Relaxed structures: WMo7

In WMo7, every Mo atom was replaced by Cr, Ta or Re. Each began in the structure of WMo7, and the atoms and the lattice relaxed within its symmetry.

WRe7 (P2/m), held on the lattice of WMo7, relaxed in PBEsol (VASP):
{"group": "P2/m", "cell": {"a": 2.716, "b": 8.867, "c": 5.197, "beta": 100.03}, "sites": [["Re", "1a", 0, 0, 0], ["Re", "1b", 0, 0.5, 0], ["Re", "1h", 0.5, 0.5, 0.5], ["Re", "4o", 0.3202, 0.2512, 0.7509], ["W", "1g", 0.5, 0, 0.5]]}
